Crystal record: Mn3Co3AsP2 (P-6)

This crystal was modelled from Mn3Ni3AsP2 (P-6; itself made from MnNiP by substitution) by replacing Ni by Co.

Method
The geometry is from PBEsol (VASP, 500 eV cutoff) under symmetry constraints. Values from the machine-learned potential PET-OMat-S follow a separate relaxation.

Computing times, on virtual CPUs of a shared server
Method | k-points | One run
PBEsol (VASP) | 6×6×9 | 3.9 min on 2 CPUs
PET-OMat-S | n/a | under 1 s on 1 CPU
One run is the wall time to compute the 9-atom cell from scratch, at fixed geometry with those k-points, plus any analysis of its bands, orbitals and charges, which differs between methods.

The density of states is a broadened average over interpolated bands, and can be 20% or more from the value at the Fermi level itself. The formation energy's elemental references include antiferromagnetic fcc Mn and orthorhombic P. Bulk Mn3Co3AsP2 was computed with parallel spins. At its relaxed geometry under PBEsol, one antiparallel start ends about 35 meV per magnetic atom higher, and no other order was tried.

Structure
The crystal is hexagonal (P-6). Its primitive cell in POSCAR format:
Mn3Co3AsP2
1.0
2.9354 5.0843 0
-5.8709 0 0
0 0 3.4087
P Mn Co As
2 3 3 1
Direct
0.6667 0.3333 0
0.3333 0.6667 0.5
0.2708 0.3496 0
0.6504 0.9212 0
0.0788 0.7292 0
0.9218 0.343 0.5
0.657 0.5787 0.5
0.4213 0.0782 0.5
0 0 0.5

Properties
Property | PBEsol | PET-OMat-S
Formation energy (eV/atom) | −0.563 | −0.518
Spin moment per atom (μB) | 1.01 | n/a
Volume per atom (Å³) | 11.31 | 11.84
Bulk modulus (GPa) | n/a | 162
Density of states at E_F (states/eV per atom) | 0.58 | n/a

It has no band gap in PBEsol, and the states at the Fermi level are mainly Co d and Mn d.

Stability
At 0 K, PET-OMat-S finds no imaginary vibration in a supercell of 18 atoms.